Relaxed structures: MoWTe4

A uniaxial stress strained MoWTe4 along [010]. Positive strain is tensile. Indices refer to the conventional cell of the ordered crystal (C2/m). On the hexagonal axes of the simpler crystal in which W and Mo aren't told apart, [010] is of the type <11-20>. The atoms and the rest of the lattice relaxed, so that the only stress is the imposed one.

MoWTe4 (C2/m), +1.2% uniaxial strain along [010], relaxed in rev-vdW-DF2 (VASP):
{"group": "C2/m", "cell": {"a": 28.747, "b": 3.578, "c": 6.11, "beta": 102.27}, "sites": [["Mo", "4i", 0.125, 0.5, 0.2921], ["Te", "4i", 0.0605, 0, 0.392], ["Te", "4i", 0.0606, 0.5, 0.893], ["Te", "4i", 0.1895, 0.5, 0.022], ["Te", "4i", 0.1895, 0, 0.521], ["W", "4i", 0.125, 0, 0.7907]]}

MoWTe4 (C2/m), +2.4% uniaxial strain along [010], relaxed in rev-vdW-DF2 (VASP):
{"group": "C2/m", "cell": {"a": 28.673, "b": 3.621, "c": 6.094, "beta": 102.27}, "sites": [["Mo", "4i", 0.125, 0.5, 0.2919], ["Te", "4i", 0.0605, 0, 0.3908], ["Te", "4i", 0.0606, 0.5, 0.8917], ["Te", "4i", 0.1894, 0.5, 0.0206], ["Te", "4i", 0.1895, 0, 0.5196], ["W", "4i", 0.125, 0, 0.7907]]}

MoWTe4 (C2/m), +3.6% uniaxial strain along [010], relaxed in rev-vdW-DF2 (VASP):
{"group": "C2/m", "cell": {"a": 28.603, "b": 3.663, "c": 6.075, "beta": 102.26}, "sites": [["Mo", "4i", 0.125, 0.5, 0.2915], ["Te", "4i", 0.0606, 0, 0.3892], ["Te", "4i", 0.0607, 0.5, 0.8901], ["Te", "4i", 0.1894, 0.5, 0.0189], ["Te", "4i", 0.1894, 0, 0.5179], ["W", "4i", 0.125, 0, 0.7904]]}

MoWTe4 (C2/m), +3.6% uniaxial strain along [010], other dimensions held, relaxed in rev-vdW-DF2 (VASP):
{"group": "C2/m", "cell": {"a": 28.814, "b": 3.663, "c": 6.125, "beta": 102.26}, "sites": [["Mo", "4i", 0.125, 0.5, 0.9584], ["Te", "4i", 0.0612, 0, 0.7317], ["Te", "4i", 0.0613, 0.5, 0.2311], ["Te", "4i", 0.1888, 0.5, 0.3584], ["Te", "4i", 0.1888, 0, 0.8593], ["W", "4i", 0.125, 0, 0.4596]]}
